Crystal record: NiPdAu2In8 (I4/mmm)

NiPdAu2In8 was derived from PdAuSn4 (P4/mmm) by replacing 50% of the Pd by Ni in an ordered pattern, then replacing Sn by In.

The DFT code relaxed the cell in r2SCAN, with the DFT code's soft PAW datasets, plane waves to 500 eV, Gaussian smearing of 0.1 eV. A copy was also relaxed with the hybrid HSE06, PBEsol and the machine-learned potential MACE-MPA-0.

Computing times, on virtual CPUs of a shared AMD EPYC server
Method | k-points | One run
r2SCAN | 6×6×6 | 1.7 min on 1 CPU
PBEsol | 6×6×6 | 56 s on 1 CPU
r2SCAN (second run) | 6×6×6 | 59 s on 1 CPU
HSE06 | 6×6×6 | 60 s on 12 CPUs
MACE-MPA-0 | n/a | under 1 s on 1 CPU
One run is the wall time to compute the 12-atom cell from scratch, at fixed geometry with those k-points, plus any analysis of its bands, orbitals and charges, which differs between methods.

The properties listed below are for a state with no moment on Ni. HSE06 tends to make a metal's bands too wide and its moments too large, so a GGA is often nearer to measurement. The density of states is a broadened average over interpolated bands, and can be 20% or more from the value at the Fermi level itself.

Property | r2SCAN | HSE06 | PBEsol | MACE-MPA-0
Formation energy (eV/atom) | −0.327 | −0.324 | −0.268 | −0.256
Volume per atom (Å³) | 22.05 | 22.14 | 21.68 | 23.03
Bulk modulus (GPa) | n/a | 79 | 84 | 61
Density of states within 0.4 eV of E_F (states/eV per atom) | 0.35 | 0.30 | 0.37 | n/a
Shear modulus (GPa) | n/a | n/a | 26 | 23
Debye temperature from elasticity (K) | n/a | n/a | 201 | 188

It has no band gap in r2SCAN, and the states at the Fermi level are mainly In p. It has none in HSE06 either.

At 0 K, r2SCAN finds no imaginary vibration at the zone centre.

The crystal is tetragonal (I4/mmm). Its primitive cell in POSCAR format:
NiPdAu2In8
1.0
-4.5252 4.5252 0
-4.5252 -4.5252 0
4.5252 0 6.4614
Ni Pd In Au
1 1 8 2
Direct
0 0 0
0.5 0.5 0
0.3624 0.8735 0.2359
0.8735 0.3624 0.2359
0.6376 0.1265 0.7641
0.1265 0.6376 0.7641
0.8735 0.8735 0.2359
0.3624 0.3624 0.2359
0.1265 0.1265 0.7641
0.6376 0.6376 0.7641
0.25 0.75 0.5
0.75 0.25 0.5